Relaxed structures: Sr2SnO4

In Sr2SnO4, one Sr atom in 8 was replaced by Rh or Re. All runs used one cell of 28 atoms, in which the atoms and the lattice relaxed.

Sr2SnO4 (P42/ncm), relaxed in LDA (our DFT code):
{"group": "P4_2/ncm", "origin": 2, "cell": {"a": 5.723, "c": 12.237}, "sites": [["O", "4a", 0.25, 0.75, 0], ["O", "4e", 0.25, 0.25, 0.0298], ["O", "8i", 0.0431, 0.0431, 0.8357], ["Sn", "4d", 0, 0, 0], ["Sr", "8i", 0.0141, 0.0141, 0.3533]]}

Sr2SnO4 (P42/ncm), relaxed in PBEsol0 (VASP):
{"group": "P4_2/ncm", "origin": 2, "cell": {"a": 5.724, "c": 12.384}, "sites": [["O", "4a", 0.25, 0.75, 0], ["O", "4e", 0.25, 0.25, 0.0256], ["O", "8i", 0.0381, 0.0381, 0.8372], ["Sn", "4d", 0, 0, 0], ["Sr", "8i", 0.0124, 0.0124, 0.3532]]}

Rh substituting for Sr in Sr2SnO4 (P42/ncm), 1 in 8, spin-polarized, relaxed in HSE06 (our DFT code) (doubtful: the result may have an error that comes from the set-up or the analysis):
28
Lattice="5.7745 0.0271 -0.0311 0.0271 5.7745 -0.0311 -0.0657 -0.0657 12.4395" pbc="T T T"
O 4.352 1.463 0.04
Sn 2.905 2.905 0.006
O 1.463 4.352 0.04
O 1.449 1.449 0.348
Sr 5.725 3.017 1.792
Sr 3.017 5.725 1.792
O 3.149 3.149 2.018
O 5.532 5.532 2.002
Rh 0.52 0.52 3.713
O 2.427 0.286 4.198
O 0.286 2.427 4.198
Sr 2.824 2.824 4.427
O 4.276 4.276 5.85
O 4.15 1.485 6.237
Sn 5.718 2.819 6.207
O 1.485 4.15 6.237
Sn 2.819 5.718 6.207
O 1.353 1.353 6.661
Sr 5.632 5.632 7.883
Sr 2.906 2.906 8.021
O 5.487 3.094 8.225
O 3.094 5.487 8.225
O 0.164 0.164 10.406
O 2.609 2.609 10.445
Sr 2.753 0.023 10.574
Sr 0.023 2.753 10.574
O 4.299 4.299 12.11
Sn -0.051 -0.051 12.407

Rh substituting for Sr in Sr2SnO4 (P42/ncm), 1 in 8, spin-polarized, relaxed in PBEsol (GPAW) (doubtful: the result may have an error that comes from the set-up or the analysis):
28
Lattice="5.7771 0.0323 -0.0411 0.0323 5.7771 -0.0411 -0.0874 -0.0874 12.4319" pbc="T T T"
O 4.362 1.472 0.044
Sn 2.916 2.916 -0.003
O 1.472 4.362 0.044
O 1.456 1.456 0.335
Sr 5.745 3.027 1.77
Sr 3.027 5.745 1.77
O 3.167 3.167 2.015
O 5.517 5.517 1.985
Rh 0.546 0.546 3.609
O 2.408 0.292 4.19
O 0.292 2.408 4.19
Sr 2.821 2.821 4.414
O 4.266 4.266 5.832
O 4.118 1.48 6.233
Sn 5.704 2.797 6.201
O 1.48 4.118 6.233
Sn 2.797 5.704 6.201
O 1.336 1.336 6.704
Sr 5.611 5.611 7.853
Sr 2.895 2.895 8.014
O 5.466 3.089 8.224
O 3.089 5.466 8.224
O 0.15 0.15 10.376
O 2.59 2.59 10.424
Sr 2.732 0.013 10.567
Sr 0.013 2.732 10.567
O 4.288 4.288 12.068
Sn -0.067 -0.067 12.38

Rh substituting for Sr in Sr2SnO4 (P42/ncm), 1 in 8, spin-polarized, relaxed in r2SCAN (our DFT code) (doubtful: the result may have an error that comes from the set-up or the analysis):
28
Lattice="5.7703 0.0252 -0.0297 0.0252 5.7703 -0.0297 -0.0621 -0.0621 12.5018" pbc="T T T"
O 4.348 1.46 0.043
Sn 2.901 2.901 0.008
O 1.46 4.348 0.043
O 1.446 1.446 0.332
Sr 5.73 3.005 1.806
Sr 3.005 5.73 1.806
O 3.13 3.13 2.033
O 5.528 5.528 2.015
Rh 0.52 0.52 3.726
O 2.441 0.271 4.22
O 0.271 2.441 4.22
Sr 2.827 2.827 4.448
O 4.282 4.282 5.894
Sn 5.715 2.821 6.24
Sn 2.821 5.715 6.24
O 4.149 1.489 6.273
O 1.489 4.149 6.273
O 1.356 1.356 6.67
Sr 5.638 5.638 7.928
Sr 2.895 2.895 8.067
O 5.499 3.078 8.271
O 3.078 5.499 8.271
O 0.151 0.151 10.453
O 2.624 2.624 10.497
Sr 2.763 0.015 10.631
Sr 0.015 2.763 10.631
O 4.296 4.296 12.189
Sn -0.049 -0.049 12.465

Rh substituting for Sr in Sr2SnO4 (P42/ncm), 1 in 8, spin-polarized, relaxed in LDA (our DFT code) (doubtful: the result may have an error that comes from the set-up or the analysis):
28
Lattice="5.723 0.0318 -0.0436 0.0318 5.723 -0.0436 -0.0928 -0.0928 12.2755" pbc="T T T"
O 4.322 1.46 0.046
Sn 2.89 2.89 -0.005
O 1.46 4.322 0.046
O 1.444 1.444 0.339
Sr 5.689 3.006 1.742
Sr 3.006 5.689 1.742
O 3.15 3.15 1.997
O 5.45 5.45 1.962
Rh 0.55 0.55 3.522
O 2.366 0.298 4.13
O 0.298 2.366 4.13
Sr 2.791 2.791 4.355
O 4.221 4.221 5.75
Sn 5.645 2.763 6.12
Sn 2.763 5.645 6.12
O 4.07 1.464 6.153
O 1.464 4.07 6.153
O 1.32 1.32 6.641
Sr 5.551 5.551 7.752
Sr 2.866 2.866 7.915
O 5.402 3.064 8.126
O 3.064 5.402 8.126
O 0.153 0.153 10.234
O 2.549 2.549 10.282
Sr 2.698 0.011 10.433
Sr 0.011 2.698 10.433
O 4.241 4.241 11.897
Sn -0.072 -0.072 12.222

Rh substituting for Sr in Sr2SnO4 (P42/ncm), 1 in 8, spin-polarized, relaxed in r2SCAN+D3(BJ)-ATM (our DFT code) (doubtful: the result may have an error that comes from the set-up or the analysis):
28
Lattice="5.7537 0.0241 -0.0274 0.0241 5.7537 -0.0274 -0.0572 -0.0572 12.4761" pbc="T T T"
O 4.333 1.454 0.045
Sn 2.891 2.891 0.011
O 1.454 4.333 0.045
O 1.44 1.44 0.334
Sr 5.713 2.992 1.809
Sr 2.992 5.713 1.809
O 3.117 3.117 2.033
O 5.508 5.508 2.018
Rh 0.514 0.514 3.729
O 2.44 0.27 4.21
O 0.27 2.44 4.21
Sr 2.824 2.824 4.438
O 4.28 4.28 5.877
Sn 5.702 2.819 6.228
Sn 2.819 5.702 6.228
O 4.141 1.491 6.261
O 1.491 4.141 6.261
O 1.354 1.354 6.652
Sr 5.628 5.628 7.92
Sr 2.888 2.888 8.055
O 5.488 3.071 8.259
O 3.071 5.488 8.259
O 0.151 0.151 10.429
O 2.62 2.62 10.474
Sr 2.76 0.015 10.611
Sr 0.015 2.76 10.611
O 4.286 4.286 12.167
Sn -0.046 -0.046 12.441

Rh substituting for Sr in Sr2SnO4 (P42/ncm), 1 in 8, spin-polarized, relaxed in PBEsol0 (VASP) (doubtful: the result may have an error that comes from the set-up or the analysis):
28
Lattice="5.722 0.0256 -0.0283 0.0256 5.722 -0.0283 -0.0592 -0.0592 12.3754" pbc="T T T"
O 4.31 1.446 0.047
Sn 2.876 2.876 0.011
O 1.446 4.31 0.047
O 1.433 1.433 0.341
Sr 5.677 2.982 1.79
Sr 2.982 5.677 1.79
O 3.111 3.111 2.016
O 5.48 5.48 2.002
Rh 0.515 0.515 3.686
O 2.406 0.283 4.175
O 0.283 2.406 4.175
Sr 2.802 2.802 4.407
O 4.247 4.247 5.825
O 4.12 1.477 6.204
Sn 5.67 2.8 6.175
O 1.477 4.12 6.204
Sn 2.8 5.67 6.175
O 1.351 1.351 6.613
Sr 5.591 5.591 7.85
Sr 2.88 2.88 7.984
O 5.448 3.064 8.188
O 3.064 5.448 8.188
O 0.159 0.159 10.349
O 2.596 2.596 10.392
Sr 2.737 0.021 10.524
Sr 0.021 2.737 10.524
O 4.262 4.262 12.064
Sn -0.047 -0.047 12.343

Re substituting for Sr in Sr2SnO4 (P42/ncm), 1 in 8, spin-polarized, relaxed in HSE06 (our DFT code) (doubtful: the result may have an error that comes from the set-up or the analysis):
28
Lattice="5.782 -0.0251 -0.1377 -0.0251 5.782 -0.1377 -0.294 -0.294 12.484" pbc="T T T"
O 4.459 1.537 -0.095
Sn 2.988 2.988 -0.107
O 1.537 4.459 -0.095
O 1.549 1.549 0.191
Sr 3.123 0.001 1.836
Sr 0.001 3.123 1.836
O 3.227 3.227 1.87
O -0.035 -0.035 2.094
Re 0.591 0.591 3.918
O 5.254 2.254 3.999
O 2.254 5.254 3.999
Sr 2.839 2.839 4.22
O 0.971 0.971 5.886
Sn 5.454 2.582 6.059
Sn 2.582 5.454 6.059
O 3.817 1.296 6.206
O 1.296 3.817 6.206
O 4.092 4.092 6.196
Sr -0.189 -0.189 8
Sr 2.571 2.571 7.964
O 2.439 -0.147 8.215
O -0.147 2.439 8.215
O -0.077 -0.077 10.44
O 2.502 2.502 10.372
Sr 2.594 -0.153 10.613
Sr -0.153 2.594 10.613
O 4.143 4.143 12.078
Sn -0.178 -0.178 12.473

Re substituting for Sr in Sr2SnO4 (P42/ncm), 1 in 8, spin-polarized, relaxed in PBEsol (GPAW) (doubtful):
28
Lattice="5.7865 -0.0071 -0.1284 -0.0071 5.7865 -0.1284 -0.2733 -0.2733 12.5536" pbc="T T T"
Sn 2.993 2.993 -0.075
O 4.452 1.535 -0.042
O 1.535 4.452 -0.042
O 1.543 1.543 0.228
Sr 3.093 0.025 1.806
Sr 0.025 3.093 1.806
O 3.248 3.248 1.925
O 5.682 5.682 1.93
Re 0.587 0.587 3.858
O 5.467 2.266 3.968
O 2.266 5.467 3.968
Sr 2.874 2.874 4.282
O 0.828 0.828 5.858
Sn 5.505 2.608 6.134
Sn 2.608 5.505 6.134
O 3.764 1.41 6.214
O 1.41 3.764 6.214
O 4.172 4.172 6.243
Sr -0.172 -0.172 8.051
Sr 2.642 2.642 8.051
O 2.444 -0.116 8.308
O -0.116 2.444 8.308
O -0.046 -0.046 10.492
O 2.507 2.507 10.459
Sr 2.599 -0.109 10.686
Sr -0.109 2.599 10.686
O 4.167 4.167 12.142
Sn -0.171 -0.171 12.524

Re substituting for Sr in Sr2SnO4 (P42/ncm), 1 in 8, spin-polarized, relaxed in LDA (our DFT code) (doubtful: the result may have an error that comes from the set-up or the analysis):
28
Lattice="5.7234 -0.0373 -0.1409 -0.0373 5.7234 -0.1409 -0.3008 -0.3008 12.3405" pbc="T T T"
O 4.419 1.522 -0.085
Sn 2.96 2.96 -0.1
O 1.522 4.419 -0.085
O 1.54 1.54 0.267
Sr 3.099 0.009 1.814
Sr 0.009 3.099 1.814
O 5.612 5.612 1.799
O 3.234 3.234 1.868
Re 0.558 0.558 3.841
O 5.178 2.161 3.905
O 2.161 5.178 3.905
Sr 2.801 2.801 4.162
O 0.894 0.894 5.789
Sn 5.389 2.538 5.982
Sn 2.538 5.389 5.982
O 3.723 1.317 6.119
O 1.317 3.723 6.119
O 4.063 4.063 6.132
Sr -0.181 -0.181 7.919
Sr 2.544 2.544 7.89
O 2.394 -0.145 8.14
O -0.145 2.394 8.14
O 2.421 2.421 10.247
O -0.038 -0.038 10.302
Sr 2.553 -0.145 10.499
Sr -0.145 2.553 10.499
O 4.084 4.084 11.857
Sn -0.18 -0.18 12.323

Re substituting for Sr in Sr2SnO4 (P42/ncm), 1 in 8, spin-polarized, relaxed in r2SCAN+D3(BJ)-ATM (our DFT code) (doubtful: the result may have an error that comes from the set-up or the analysis):
28
Lattice="5.7629 -0.0278 -0.1353 -0.0278 5.7629 -0.1353 -0.2871 -0.2871 12.5066" pbc="T T T"
O 4.443 1.531 -0.092
Sn 2.977 2.977 -0.1
O 1.531 4.443 -0.092
O 1.543 1.543 0.188
Sr 3.115 0.016 1.846
Sr 0.016 3.115 1.846
O 3.199 3.199 1.887
O -0.036 -0.036 2.094
Re 0.579 0.579 3.922
O 5.236 2.247 4.002
O 2.247 5.236 4.002
Sr 2.819 2.819 4.235
O 0.966 0.966 5.898
Sn 5.439 2.575 6.07
Sn 2.575 5.439 6.07
O 3.806 1.3 6.218
O 1.3 3.806 6.218
O 4.085 4.085 6.203
Sr 5.542 5.542 7.749
Sr 2.578 2.578 7.989
O 2.452 -0.153 8.235
O -0.153 2.452 8.235
O 2.512 2.512 10.39
O -0.088 -0.088 10.452
Sr 2.606 -0.16 10.632
Sr -0.16 2.606 10.632
O 4.132 4.132 12.119
Sn -0.171 -0.171 12.493

Re substituting for Sr in Sr2SnO4 (P42/ncm), 1 in 8, spin-polarized, relaxed in PBEsol0 (VASP) (doubtful: the result may have an error that comes from the set-up or the analysis):
28
Lattice="5.7303 -0.0255 -0.1319 -0.0255 5.7303 -0.1319 -0.2805 -0.2805 12.4164" pbc="T T T"
O 4.414 1.519 -0.088
Sn 2.957 2.957 -0.097
O 1.519 4.414 -0.088
O 1.531 1.531 0.197
Sr 3.092 0.007 1.828
Sr 0.007 3.092 1.828
O 3.186 3.186 1.877
O -0.041 -0.041 2.079
Re 0.583 0.583 3.894
O 5.211 2.246 3.979
O 2.246 5.211 3.979
Sr 2.807 2.807 4.21
O 0.983 0.983 5.854
Sn 5.415 2.571 6.03
Sn 2.571 5.415 6.03
O 3.801 1.292 6.176
O 1.292 3.801 6.176
O 4.063 4.063 6.169
Sr 2.559 2.559 7.929
Sr -0.179 -0.179 7.957
O 2.431 -0.136 8.174
O -0.136 2.431 8.174
O 2.489 2.489 10.319
O -0.071 -0.071 10.379
Sr 2.583 -0.147 10.557
Sr -0.147 2.583 10.557
O 4.111 4.111 12.025
Sn -0.169 -0.169 12.406
